Crystal record: Ta2W2Mo (R-3m)

The starting structure is that of Ta (Im-3m), with 2/5 of the Ta replaced by W and 1/5 of the Ta replaced by Mo in one ordered arrangement.

How was it computed?
We optimised the atoms and lattice with plane-wave PBEsol, keeping the symmetry. For comparison we relaxed it with the machine-learned potential PET-OMAD-S.

Computing times, on virtual CPUs of a shared Intel Xeon (Granite Rapids) server
Method | k-points | One run
PBEsol | 10×10×10 | 48 s on 1 CPU
r2SCAN | 10×10×10 | 77 s on 1 CPU
PET-OMAD-S | n/a | under 1 s on 1 CPU
One run is the wall time to compute the 5-atom cell from scratch, at fixed geometry with those k-points, plus any analysis of its bands, orbitals and charges, which differs between methods.

The plasma energy is the unscreened one, from the bands' slopes on the Fermi surface, which was sampled on a fine grid of its own, and not on the k-mesh. It is not the plasmon's energy, which is shifted by transitions between bands. Among metals that have been measured, Drude fits to optical data mostly come within 10% of such values for simple and noble metals. They are up to about 40% lower for transition metals and their compounds, and lower still for strongly correlated ones. The mean over directions is a root mean square. Spin-orbit coupling can matter with Ta and W: in tests on metals with 5d elements, it lowered the plasma energy by 5% typically and 17% at most. The resistivity is only the part that phonons cause in a perfect, ordered crystal, by the Boltzmann equation with harmonic phonons and no thermal expansion. In tests, half of 39 compounds measured 1.2 to 2 times PBEsol's, in part from their defects. A third measured more, carbides often several times as much, and a few somewhat less. Spin-orbit coupling is left out, and can matter with Ta or W: in tests with Ta, W, Re, Ir and Pt, leaving it out put the resistivity 4 to 36% low. The mean over directions is the inverse of the mean conductivity, and is near a polycrystal's value.

Where are the atoms?
The crystal is trigonal, R-3m (No. 166, hexagonal axes), with a = 4.521 Å, c = 13.770 Å. Its sites are Mo 3a (0, 0, 0); Ta 6c (0, 0, 0.2007); W 6c (0, 0, 0.4007).

What does the calculation predict?
Property | Method and value
Formation energy (eV/atom) | PBEsol gives −0.086, PET-OMAD-S gives −0.068
Volume per atom (Å³) | PBEsol gives 16.25, PET-OMAD-S gives 16.28
Resistivity from phonons at 300 K (mean over directions), in μΩ cm | PBEsol gives 5.05
Drude plasma energy (mean over directions), in eV | PBEsol gives 7.02

It has no band gap in PBEsol, and the states at the Fermi level are mainly Ta d and W d.

What is known of its stability?
At 0 K, PBEsol finds no imaginary vibration in a supercell of 135 atoms.